Ti3Zn6SiGe2 (C2/m)

Ti3Zn6SiGe2 was modelled from TiZn2Si (P4/mmm) by replacing 66.7% of the Si by Ge in an ordered pattern.

The geometry is from r2SCAN (our DFT code, 500 eV cutoff) under symmetry constraints. Values from PBEsol (our DFT code), the machine-learned potential PET-MAD-S 1.6 and BEEF-vdW (VASP) follow a separate relaxation.

Computing times, on virtual CPUs of a shared AMD EPYC server
Method | k-points | One run
r2SCAN (our DFT code) | 7×7×5 | 91 s on 1 CPU
PBEsol (our DFT code) | 7×7×5 | 57 s on 1 CPU
BEEF-vdW (VASP) | 7×7×5 | not given
PET-MAD-S 1.6 | n/a | under 1 s on 1 CPU
One run is the wall time to compute the 12-atom cell from scratch, at fixed geometry with those k-points, plus any analysis of its bands, orbitals and charges, which differs between methods.

BEEF-vdW is a GGA with nonlocal correlation for dispersion forces, fitted with surface chemistry in mind. The density of states is a broadened average over interpolated bands, and can be 20% or more from the value at the Fermi level itself.

data_Ti3Zn6SiGe2
_symmetry_space_group_name_H-M 'C2/m'
_symmetry_Int_Tables_number 12
_cell_length_a 9.656
_cell_length_b 5.367
_cell_length_c 6.702
_cell_angle_alpha 90
_cell_angle_beta 92.8
_cell_angle_gamma 90
loop_
_atom_site_label
_atom_site_fract_x
_atom_site_fract_y
_atom_site_fract_z
Ge1 0.1663 0 0.3352
Si1 0 0.5 0
Ti1 0 0 0
Ti2 0.6659 0 0.3311
Zn1 0.417 0.2478 0.3301
Zn2 0.25 0.25 0

At 0 K, r2SCAN finds no imaginary vibration at the zone centre.

Property | Method and value
Formation energy (eV/atom) | r2SCAN gives −0.315, PBEsol gives −0.351, PET-MAD-S 1.6 gives −0.343, BEEF-vdW gives −0.263
Volume per atom (Å³) | r2SCAN gives 14.45, PBEsol gives 14.21, PET-MAD-S 1.6 gives 14.50, BEEF-vdW gives 15.07
Bulk modulus (GPa) | PBEsol gives 124, PET-MAD-S 1.6 gives 107
Density of states within 0.4 eV of E_F (states/eV per atom) | r2SCAN gives 0.33, PBEsol gives 0.36, BEEF-vdW gives 0.41
Shear modulus (GPa) | PBEsol gives 76, PET-MAD-S 1.6 gives 56
Debye temperature from elasticity (K) | PBEsol gives 453, PET-MAD-S 1.6 gives 390

It has no band gap in r2SCAN, and the states at the Fermi level are mainly Ti d.